Relaxed structures: AgIn

Films of AgIn with (100) faces were cut to different thicknesses. Each has the bulk's composition, and bare surfaces. Indices refer to the conventional cell of the ordered crystal (C2/m). The in-plane lattice was held at the bulk's, and all atoms relaxed.

AgIn (C2/m), relaxed in PBE (VASP):
{"group": "C2/m", "cell": {"a": 5.199, "b": 3.588, "c": 4.964, "beta": 110.2}, "sites": [["Ag", "2a", 0, 0, 0], ["In", "2d", 0, 0.5, 0.5]]}

AgIn (C2/m), relaxed in vdW-DF-C09 (SIESTA):
{"group": "C2/m", "cell": {"a": 5.157, "b": 3.411, "c": 4.925, "beta": 109.87}, "sites": [["Ag", "2a", 0, 0, 0], ["In", "2d", 0, 0.5, 0.5]]}

The (100) surface of AgIn (C2/m), 4.9 Å film, relaxed in PBE (VASP):
4
Lattice="4.9638 0 0 0 3.5876 0 0 0 15.4417" pbc="T T F"
In 3.435 0 6.275
Ag 0.934 1.794 6.627
Ag 1.811 0 8.814
In 4.275 1.794 9.167

The (100) surface of AgIn (C2/m), 4.9 Å film, relaxed in vdW-DF-C09 (SIESTA):
4
Lattice="4.9209 0 0 0 3.4198 0 0 0 15.4417" pbc="T T F"
In 3.4 0 6.28
Ag 0.927 1.71 6.635
Ag 1.794 0 8.806
In 4.243 1.71 9.161

The (100) surface of AgIn (C2/m), 7.3 Å film, relaxed in PBE (VASP):
6
Lattice="4.9638 0 0 0 3.5876 0 0 0 17.8834" pbc="T T F"
In 3.589 0 6.272
Ag 1.146 1.794 6.676
Ag 1.83 0 8.942
In 4.312 1.794 8.942
Ag 2.514 1.794 11.207
In 0.071 0 11.611

The (100) surface of AgIn (C2/m), 7.3 Å film, relaxed in vdW-DF-C09 (SIESTA):
6
Lattice="4.9209 0 0 0 3.4198 0 0 0 17.8834" pbc="T T F"
In 3.577 0 6.294
Ag 1.149 1.71 6.693
Ag 1.814 0 8.942
In 4.275 1.71 8.942
Ag 2.48 1.71 11.19
In 0.052 0 11.589

The (100) surface of AgIn (C2/m), 9.8 Å film, relaxed in PBE (VASP):
8
Lattice="4.9638 0 0 0 3.5876 0 0 0 20.3251" pbc="T T F"
In 3.635 0 6.217
Ag 1.134 1.794 6.655
Ag 1.871 0 8.91
In 4.273 1.794 8.937
In 0.303 0 11.388
Ag 2.705 1.794 11.415
Ag 3.442 0 13.671
In 0.941 1.794 14.108

The (100) surface of AgIn (C2/m), 9.8 Å film, relaxed in vdW-DF-C09 (SIESTA):
8
Lattice="4.9209 0 0 0 3.4198 0 0 0 20.3251" pbc="T T F"
In 3.651 0 6.236
Ag 1.202 1.71 6.71
In 4.28 1.71 8.931
Ag 1.888 0 8.969
In 0.256 0 11.394
Ag 2.649 1.71 11.356
Ag 3.334 0 13.615
In 0.885 1.71 14.089

The (100) surface of AgIn (C2/m), 12.2 Å film, relaxed in PBE (VASP):
10
Lattice="4.9638 0 0 0 3.5876 0 0 0 22.7669" pbc="T T F"
In 3.875 0 6.13
Ag 1.385 1.794 6.709
In 4.287 1.794 8.845
Ag 1.883 0 8.97
In 0.264 0 11.383
Ag 2.745 1.794 11.383
Ag 3.608 0 13.797
In 1.204 1.794 13.922
Ag 4.106 1.794 16.058
In 1.616 0 16.637

The (100) surface of AgIn (C2/m), 12.2 Å film, relaxed in vdW-DF-C09 (SIESTA):
10
Lattice="4.9209 0 0 0 3.4198 0 0 0 22.7669" pbc="T T F"
In 3.999 0 6.109
Ag 1.549 1.71 6.785
In 4.312 1.71 8.841
Ag 1.923 0 9.052
In 0.261 0 11.383
Ag 2.722 1.71 11.383
Ag 3.52 0 13.715
In 1.132 1.71 13.926
Ag 3.895 1.71 15.982
In 1.445 0 16.658
